Computed properties of Ni4GaAl7 (R3m)

This crystal was derived from Cu4GaAl7 (Cm; itself made from Al2Cu by substitution) by replacing Cu by Ni.

Method
We optimised the atoms and lattice with plane-wave PBEsol in VASP, keeping the symmetry. For comparison we relaxed it with the machine-learned potential MACE-MPA-0.

Computing times, on virtual CPUs of a shared server
Method | k-points | One run
PBEsol (VASP) | 9×9×9 | 4 min on 4 CPUs
MACE-MPA-0 | n/a | under 1 s on 1 CPU
One run is the wall time to compute the 12-atom cell from scratch, at fixed geometry with those k-points, plus any analysis of its bands, orbitals and charges, which differs between methods.

The density of states is a broadened average over interpolated bands, and can be 20% or more from the value at the Fermi level itself. The properties listed below are for a state with no moment on Ni.

Structure
The crystal is trigonal (R3m). Its primitive cell in POSCAR format:
Ni4GaAl7
1.0
3.4433 -1.988 0.0115
3.4433 1.988 0.0115
-2.339 0 13.0052
Al Ni Ga
7 4 1
Direct
0.3123 0.3123 0.9368
0.6875 0.6875 0.0626
0.0625 0.0625 0.1875
0.4374 0.4374 0.3122
0.8127 0.8127 0.438
0.1873 0.1873 0.562
0.5627 0.5627 0.6881
0.3748 0.3748 0.1243
0.1249 0.1249 0.3748
0.8752 0.8752 0.6257
0.6251 0.6251 0.8752
0.9377 0.9377 0.813

Properties
Formation energy (eV/atom): PBEsol gives −0.436, MACE-MPA-0 gives −0.442
Volume per atom (Å³): PBEsol gives 14.85, MACE-MPA-0 gives 15.22
Bulk modulus (GPa): MACE-MPA-0 gives 106
Density of states within 0.4 eV of E_F (states/eV per atom): PBEsol gives 0.43

It has no band gap in PBEsol.

Stability
At 0 K, MACE-MPA-0 finds no imaginary vibration in a supercell of 48 atoms.